Computed properties of In2B2P3Sb (Amm2)

This crystal was derived from In2Ga2P3Sb (Amm2; itself made from InP by substitution) by replacing Ga by B.

VASP relaxed the cell in PBEsol, with PBE PAW potentials (B, P, In_d, Sb), a 520 eV cutoff, Gaussian smearing of 0.1 eV. A copy was also relaxed with the machine-learned potential PET-OMat-S.

Computing times, on virtual CPUs of a shared server
Method | k-points | One run
PBEsol (VASP) | 9×6×6 | 3.8 min on 1 CPU
PET-OMat-S | n/a | under 1 s on 1 CPU
One run is the wall time to compute the 8-atom cell from scratch, at fixed geometry with those k-points, plus any analysis of its bands, orbitals and charges, which differs between methods.

The cell's proportions changed by 24% as it relaxed. The density of states is a broadened average over interpolated bands, and can be 20% or more from the value at the Fermi level itself. The formation energy's elemental references include orthorhombic P.

The crystal is orthorhombic (Amm2). Its primitive cell in JSON:
{"lattice_angstrom": [[0.0, -3.2951, 0.0], [-5.8433, 0.0, 3.9614], [-5.8433, 0.0, -3.9614]], "species": ["P", "P", "P", "B", "B", "In", "In", "Sb"], "fractional": [[0.5, 0.3393, 0.3393], [0.0, 0.3925, 0.9182], [0.0, 0.9182, 0.3925], [0.5, 0.0374, 0.4532], [0.5, 0.4532, 0.0374], [0.0, 0.0183, 0.0183], [0.0, 0.5192, 0.5192], [0.5, 0.822, 0.822]]}

At 0 K, PET-OMat-S finds no imaginary vibration in a supercell of 32 atoms. In PBEsol it is unstable against its elements.

Property | Method and value
Formation energy (eV/atom) | PBEsol gives 0.161, PET-OMat-S gives 0.150
Volume per atom (Å³) | PBEsol gives 19.07, PET-OMat-S gives 19.87
Bulk modulus (GPa) | PET-OMat-S gives 74
Density of states at E_F (states/eV per atom) | PBEsol gives 0.32

It has no band gap in PBEsol.